Relaxed structures: AgBiS2

Films of AgBiS2 with (11-20) faces were cut to different thicknesses. Each has the bulk's composition, and bare surfaces. The in-plane lattice was held at the bulk's, and all atoms relaxed.

AgBiS2 (R-3m), relaxed in PBE (VASP):
{"group": "R-3m", "cell": {"a": 4.047, "c": 19.08}, "sites": [["Ag", "3a", 0, 0, 0], ["Bi", "3b", 0, 0, 0.5], ["S", "6c", 0, 0, 0.2529]]}

The (11-20) surface of AgBiS2 (R-3m), 4.0 Å film, relaxed in PBE (VASP):
8
Lattice="6.7761 0.0004 0 -2.4176 6.5798 0 0 0 15.0238" pbc="T T F"
S 1.209 1.894 6.484
S 3.149 4.687 6.484
Bi 3.388 0 6.633
Ag 0 0 7.338
Ag -1.209 3.29 7.686
Bi 2.179 3.29 8.391
S 4.358 1.397 8.54
S 0 5.183 8.54

The (11-20) surface of AgBiS2 (R-3m), 6.1 Å film, relaxed in PBE (VASP):
12
Lattice="6.7761 0.0004 0 -2.4176 6.5798 0 0 0 17.0475" pbc="T T F"
Bi 3.388 0 6.511
S 0.929 1.61 6.646
S 3.43 4.97 6.646
Ag -1.209 3.29 6.774
Ag 0 0 8.524
S 4.376 1.495 8.524
Bi 2.179 3.29 8.524
S -0.017 5.085 8.524
Ag -1.209 3.29 10.273
S 0.929 1.61 10.402
S 3.43 4.97 10.402
Bi 3.388 0 10.536

The (11-20) surface of AgBiS2 (R-3m), 8.1 Å film, relaxed in PBE (VASP):
16
Lattice="6.7761 0.0004 0 -2.4176 6.5798 0 0 0 19.0713" pbc="T T F"
S 1.204 1.94 6.178
S 3.154 4.64 6.178
Bi 3.388 0 6.428
Ag 0 0 6.778
Ag -1.209 3.29 6.907
S 4.424 1.494 8.242
Bi 2.179 3.29 8.223
S -0.066 5.086 8.242
Bi 3.388 0 10.848
S 1.143 1.796 10.829
S 3.216 4.784 10.829
Ag 0 0 12.164
Ag -1.209 3.29 12.293
Bi 2.179 3.29 12.644
S 4.363 1.35 12.893
S -0.005 5.23 12.893
